Relaxed structures: TiTaRu2

In TiTaRu2, every Ta atom was replaced by Al or Nb. Each began in the structure of TiTaRu2, and the atoms and the lattice relaxed within its symmetry.

TiNbRu2 (P4/mmm), relaxed in PBE (VASP):
{"group": "P4/mmm", "cell": {"a": 3.092, "c": 6.399}, "sites": [["Nb", "1a", 0, 0, 0], ["Ru", "2h", 0.5, 0.5, 0.2649], ["Ti", "1b", 0, 0, 0.5]]}
